Relaxed structures: RuCoNiAl

Films of RuCoNiAl with (100) faces were cut to different thicknesses. Each has the bulk's composition, and bare surfaces. The in-plane lattice was held at the bulk's, and all atoms relaxed.

The (100) surface of RuCoNiAl (I-4m2), 3.6 Å film, spin-polarized, relaxed in PBEsol:
8
Lattice="3.6123 0 0 0 7.3185 0 0 0 14.8062" pbc="T T F"
Al 1.806 3.696 6.291
Co 0 1.639 6.647
Ru 0 5.649 6.64
Ni 1.806 7.312 6.798
Ni 0 3.652 8.008
Ru 1.806 1.99 8.166
Co 1.806 5.298 8.16
Al 0 0.037 8.515

The (100) surface of RuCoNiAl (I-4m2), 5.4 Å film, spin-polarized, relaxed in PBEsol:
12
Lattice="3.6123 0 0 0 7.3185 0 0 0 16.6123" pbc="T T F"
Al 1.806 3.689 6.481
Ru 0 5.527 6.504
Co 0 1.78 6.637
Ni 1.806 7.318 6.635
Ru 1.806 1.854 8.306
Ni 0 3.697 8.306
Co 1.806 5.467 8.306
Al 0 7.243 8.306
Co 0 1.78 9.975
Ni 1.806 7.318 9.977
Al 1.806 3.689 10.131
Ru 0 5.527 10.108

The (100) surface of RuCoNiAl (I-4m2), 7.2 Å film, spin-polarized, relaxed in PBEsol:
16
Lattice="3.6123 0 0 0 7.3185 0 0 0 18.4184" pbc="T T F"
Al 1.806 3.713 6.465
Co 0 1.728 6.617
Ru 0 5.573 6.555
Ni 1.806 7.285 6.631
Ru 1.806 1.839 8.209
Ni 0 3.681 8.26
Co 1.806 5.484 8.282
Al 0 7.29 8.399
Al 1.806 3.631 10.019
Co 0 1.824 10.136
Ni 1.806 0.022 10.159
Ru 0 5.498 10.209
Ni 0 3.626 11.788
Co 1.806 5.387 11.802
Ru 1.806 1.913 11.864
Al 0 0.054 11.953
